Relaxed structures: PtNi3Ge4

A uniaxial stress strained PtNi3Ge4 along [100]. Positive strain is tensile. Indices refer to the conventional cell of the ordered crystal (Pmc21). The atoms and the rest of the lattice relaxed, so that the only stress is the imposed one.

PtNi3Ge4 (Pmc21), relaxed in r2SCAN (GPAW):
{"group": "Pmc2_1", "cell": {"a": 6.969, "b": 5.9, "c": 5.469}, "sites": [["Ge", "2a", 0, 0.1688, 0.194], ["Ge", "2b", 0.5, 0.1396, 0.1871], ["Ge", "4c", 0.2359, 0.3241, 0.8126], ["Ni", "2a", 0, 0.4392, 0.5058], ["Ni", "4c", 0.2426, 0.055, 0.4957], ["Pt", "2b", 0.5, 0.4373, 0.4965]]}

PtNi3Ge4 (Pmc21), relaxed in WC (SIESTA):
{"group": "Pmc2_1", "cell": {"a": 6.973, "b": 5.872, "c": 5.514}, "sites": [["Ge", "2a", 0, 0.1673, 0.1914], ["Ge", "2b", 0.5, 0.1355, 0.1844], ["Ge", "4c", 0.2354, 0.326, 0.815], ["Ni", "2a", 0, 0.4345, 0.5081], ["Ni", "4c", 0.2406, 0.0599, 0.4935], ["Pt", "2b", 0.5, 0.4337, 0.4992]]}

PtNi3Ge4 (Pmc21), +1.5% uniaxial strain along [100], relaxed in LDA (VASP):
{"group": "Pmc2_1", "cell": {"a": 7.008, "b": 5.772, "c": 5.387}, "sites": [["Ge", "2a", 0, 0.1637, 0.1939], ["Ge", "2b", 0.5, 0.1335, 0.186], ["Ge", "4c", 0.2346, 0.3277, 0.8134], ["Ni", "2a", 0, 0.4368, 0.5081], ["Ni", "4c", 0.2429, 0.0577, 0.4928], ["Pt", "2b", 0.5, 0.4367, 0.4995]]}

PtNi3Ge4 (Pmc21), +1.5% uniaxial strain along [100], relaxed in WC (SIESTA):
{"group": "Pmc2_1", "cell": {"a": 7.079, "b": 5.843, "c": 5.473}, "sites": [["Ge", "2a", 0, 0.1642, 0.1912], ["Ge", "2b", 0.5, 0.1331, 0.1846], ["Ge", "4c", 0.2352, 0.3286, 0.8151], ["Ni", "2a", 0, 0.4349, 0.5083], ["Ni", "4c", 0.2417, 0.0595, 0.493], ["Pt", "2b", 0.5, 0.4348, 0.4997]]}

PtNi3Ge4 (Pmc21), +3% uniaxial strain along [100], relaxed in LDA (VASP):
{"group": "Pmc2_1", "cell": {"a": 7.111, "b": 5.745, "c": 5.354}, "sites": [["Ge", "2a", 0, 0.1608, 0.1942], ["Ge", "2b", 0.5, 0.1313, 0.1855], ["Ge", "4c", 0.2345, 0.3304, 0.8135], ["Ni", "2a", 0, 0.4372, 0.5084], ["Ni", "4c", 0.2435, 0.0574, 0.4926], ["Pt", "2b", 0.5, 0.4372, 0.4997]]}

PtNi3Ge4 (Pmc21), +3% uniaxial strain along [100], relaxed in WC (SIESTA):
{"group": "Pmc2_1", "cell": {"a": 7.183, "b": 5.815, "c": 5.438}, "sites": [["Ge", "2a", 0, 0.161, 0.1912], ["Ge", "2b", 0.5, 0.131, 0.1841], ["Ge", "4c", 0.2349, 0.3313, 0.8153], ["Ni", "2a", 0, 0.4352, 0.5083], ["Ni", "4c", 0.2424, 0.0592, 0.4929], ["Pt", "2b", 0.5, 0.4357, 0.5001]]}

PtNi3Ge4 (Pmc21), +4.5% uniaxial strain along [100], relaxed in LDA (VASP):
{"group": "Pmc2_1", "cell": {"a": 7.215, "b": 5.72, "c": 5.319}, "sites": [["Ge", "2a", 0, 0.1579, 0.1946], ["Ge", "2b", 0.5, 0.1291, 0.1848], ["Ge", "4c", 0.2344, 0.3331, 0.8136], ["Ni", "2a", 0, 0.4376, 0.5087], ["Ni", "4c", 0.244, 0.057, 0.4925], ["Pt", "2b", 0.5, 0.4377, 0.4998]]}

PtNi3Ge4 (Pmc21), +4.5% uniaxial strain along [100], relaxed in r2SCAN (GPAW):
{"group": "Pmc2_1", "cell": {"a": 7.282, "b": 5.827, "c": 5.367}, "sites": [["Ge", "2a", 0, 0.1607, 0.1951], ["Ge", "2b", 0.5, 0.1334, 0.1866], ["Ge", "4c", 0.2356, 0.3314, 0.8122], ["Ni", "2a", 0, 0.4407, 0.5064], ["Ni", "4c", 0.2443, 0.0535, 0.4952], ["Pt", "2b", 0.5, 0.4397, 0.4971]]}

PtNi3Ge4 (Pmc21), +4.5% uniaxial strain along [100], relaxed in WC (SIESTA):
{"group": "Pmc2_1", "cell": {"a": 7.288, "b": 5.783, "c": 5.408}, "sites": [["Ge", "2a", 0, 0.1578, 0.1913], ["Ge", "2b", 0.5, 0.1286, 0.1833], ["Ge", "4c", 0.2348, 0.334, 0.8157], ["Ni", "2a", 0, 0.4351, 0.5087], ["Ni", "4c", 0.243, 0.0592, 0.4925], ["Pt", "2b", 0.5, 0.4361, 0.5003]]}

PtNi3Ge4 (Pmc21), +4.5% uniaxial strain along [100], other dimensions held, relaxed in LDA (VASP):
{"group": "Pmc2_1", "cell": {"a": 7.215, "b": 5.802, "c": 5.421}, "sites": [["Ge", "2a", 0, 0.1603, 0.1967], ["Ge", "2b", 0.5, 0.1323, 0.1881], ["Ge", "4c", 0.235, 0.3312, 0.8107], ["Ni", "2a", 0, 0.4392, 0.5068], ["Ni", "4c", 0.2439, 0.0552, 0.4945], ["Pt", "2b", 0.5, 0.4391, 0.498]]}

PtNi3Ge4 (Pmc21), +4.5% uniaxial strain along [100], other dimensions held, relaxed in WC (SIESTA):
{"group": "Pmc2_1", "cell": {"a": 7.288, "b": 5.872, "c": 5.513}, "sites": [["Ge", "2a", 0, 0.1595, 0.1947], ["Ge", "2b", 0.5, 0.1312, 0.1874], ["Ge", "4c", 0.235, 0.3323, 0.8127], ["Ni", "2a", 0, 0.4363, 0.5066], ["Ni", "4c", 0.2433, 0.0568, 0.4939], ["Pt", "2b", 0.5, 0.4377, 0.498]]}
